Relaxed structures: KNa2Cl3

Films of KNa2Cl3 with (010) faces were cut to different thicknesses. Each has the bulk's composition, and bare surfaces. The in-plane lattice was held at the bulk's, and all atoms relaxed.

The (010) surface of KNa2Cl3 (Immm), 11.8 Å film, relaxed in PBEsol:
24
Lattice="12.372 0 0 0 4.0838 0 0 0 21.8753" pbc="T T F"
K 0 2.042 6.343
Cl 6.186 0 6.52
Cl 2.283 0 6.551
Cl 10.089 0 6.551
Na 4.189 2.042 6.737
Na 8.183 2.042 6.737
Cl 0 2.042 9.346
Na 2.046 0 9.4
Na 10.326 0 9.4
K 6.186 0 9.537
Cl 3.944 2.042 9.534
Cl 8.428 2.042 9.534
Cl 2.242 0 12.341
Cl 10.13 0 12.341
K 0 2.042 12.338
Cl 6.186 0 12.529
Na 4.14 2.042 12.476
Na 8.232 2.042 12.476
Na 1.997 0 15.138
Na 10.375 0 15.138
Cl 3.903 2.042 15.324
Cl 8.469 2.042 15.324
Cl 0 2.042 15.355
K 6.186 0 15.532

The (010) surface of KNa2Cl3 (Immm), 14.8 Å film, relaxed in PBEsol:
30
Lattice="12.372 0 0 0 4.0838 0 0 0 24.8337" pbc="T T F"
K 0 2.042 6.4
Cl 6.186 0 6.465
Cl 2.276 0 6.582
Cl 10.096 0 6.582
Na 4.177 2.042 6.717
Na 8.195 2.042 6.717
Cl 0 2.042 9.411
Na 2.039 0 9.451
K 6.186 0 9.464
Na 10.333 0 9.451
Cl 3.938 2.042 9.521
Cl 8.434 2.042 9.521
Cl 2.244 0 12.417
Cl 6.186 0 12.417
Cl 10.129 0 12.417
K 0 2.042 12.417
Na 4.124 2.042 12.417
Na 8.248 2.042 12.417
Cl 3.938 2.042 15.313
Cl 8.434 2.042 15.313
Na 2.039 0 15.382
K 6.186 0 15.37
Na 10.333 0 15.382
Cl 0 2.042 15.423
Na 4.177 2.042 18.117
Na 8.195 2.042 18.117
Cl 2.276 0 18.252
Cl 10.096 0 18.252
Cl 6.186 0 18.369
K 0 2.042 18.434
